Relaxed structures: Ni2AuGa

The outermost plane of Ni on both faces of a (100) film of Ni2AuGa was replaced by Co, Pd or Pt. The film has 12 atoms in its cell. They relaxed, at the in-plane lattice that an earlier step gave it.

A (100) film of Ni2AuGa, about 9 Å thick (on the ordered crystal's own axes), relaxed in PBEsol:
12
Lattice="2.7953 0 0 0 6.1366 0 0 0 21.5484" pbc="T T F"
Ni 0 4.782 6.766
Ga 1.398 0.263 7.737
Au 1.398 2.886 7.799
Ni 0 4.792 9.156
Ni 0 1.331 9.456
Au 1.398 3.173 10.774
Ga 1.398 5.961 10.774
Ni 0 1.331 12.093
Ni 0 4.792 12.392
Au 1.398 2.886 13.749
Ga 1.398 0.263 13.811
Ni 0 4.782 14.783

A (100) film of Ni2AuGa, about 9 Å thick (on the ordered crystal's own axes), with Co for the outermost Ni, spin-polarized, relaxed in PBEsol:
12
Lattice="2.7953 0 0 0 6.1366 0 0 0 21.0169" pbc="T T F"
Co 0 4.765 6.497
Ga 1.398 0.292 7.447
Au 1.398 2.885 7.527
Ni 0 4.791 8.867
Ni 0 1.321 9.194
Au 1.398 3.177 10.508
Ga 1.398 5.952 10.508
Ni 0 1.321 11.823
Ni 0 4.791 12.15
Au 1.398 2.885 13.489
Ga 1.398 0.292 13.57
Co 0 4.765 14.52

A (100) film of Ni2AuGa, about 9 Å thick (on the ordered crystal's own axes), with Pd for the outermost Ni, relaxed in PBEsol:
12
Lattice="2.7953 0 0 0 6.1366 0 0 0 21.0169" pbc="T T F"
Pd 0 4.823 6.23
Ga 1.398 0.264 7.508
Au 1.398 2.852 7.55
Ni 0 4.797 8.828
Ni 0 1.326 9.218
Au 1.398 3.198 10.508
Ga 1.398 5.919 10.508
Ni 0 1.326 11.799
Ni 0 4.797 12.189
Ga 1.398 0.264 13.509
Au 1.398 2.852 13.467
Pd 0 4.823 14.787

A (100) film of Ni2AuGa, about 9 Å thick (on the ordered crystal's own axes), with Pt for the outermost Ni, relaxed in PBEsol:
12
Lattice="2.7953 0 0 0 6.1366 0 0 0 21.0169" pbc="T T F"
Pt 0 4.825 6.253
Ga 1.398 0.282 7.496
Au 1.398 2.84 7.531
Ni 0 4.788 8.861
Ni 0 1.326 9.205
Au 1.398 3.186 10.508
Ga 1.398 5.93 10.508
Ni 0 1.326 11.812
Ni 0 4.788 12.156
Ga 1.398 0.282 13.52
Au 1.398 2.84 13.486
Pt 0 4.825 14.764
